Relaxed structures: Cu2OSe

The amount of H in strained Cu2OSe was varied, by putting it in place of one O atom in cells of 32 and 16 atoms. In each cell the atoms and the lattice normal to the strained plane relaxed.

Cu2OSe (P-4m2), under -1.6% of biaxial strain in the (001) plane (on the ordered crystal's own axes), relaxed in PBE (VASP):
{"group": "P-4m2", "cell": {"a": 3.2, "c": 5.968}, "sites": [["Cu", "2g", 0, 0.5, 0.6991], ["O", "1c", 0.5, 0.5, 0.5], ["Se", "1b", 0.5, 0.5, 0]]}

H substituting for O in Cu2OSe (P-4m2), under -1.6% of biaxial strain in the (001) plane (on the ordered crystal's own axes), 12.5% H, relaxed in PBE (VASP):
{"group": "I-42m", "cell": {"a": 9.052, "c": 11.902}, "sites": [["Cu", "8i", 0.1142, 0.1142, 0.0868], ["Cu", "8i", 0.126, 0.126, 0.5982], ["Cu", "16j", 0.1185, 0.3682, 0.9004], ["H", "2a", 0, 0, 0], ["O", "2b", 0, 0, 0.5], ["O", "4c", 0, 0.5, 0], ["O", "8i", 0.2454, 0.2454, 0.0012], ["Se", "4d", 0, 0.5, 0.25], ["Se", "4e", 0, 0, 0.2481], ["Se", "8i", 0.2442, 0.2442, 0.7513]]}

H substituting for O in Cu2OSe (P-4m2), under -1.6% of biaxial strain in the (001) plane (on the ordered crystal's own axes), 25% H, relaxed in PBE (VASP):
{"group": "I-4m2", "cell": {"a": 6.401, "c": 11.88}, "sites": [["Cu", "8i", 0, 0.2501, 0.1503], ["Cu", "8i", 0, 0.2648, 0.6619], ["H", "2d", 0, 0.5, 0.75], ["O", "2c", 0, 0.5, 0.25], ["O", "4e", 0, 0, 0.2497], ["Se", "2a", 0, 0, 0], ["Se", "2b", 0, 0, 0.5], ["Se", "4f", 0, 0.5, 0.501]]}
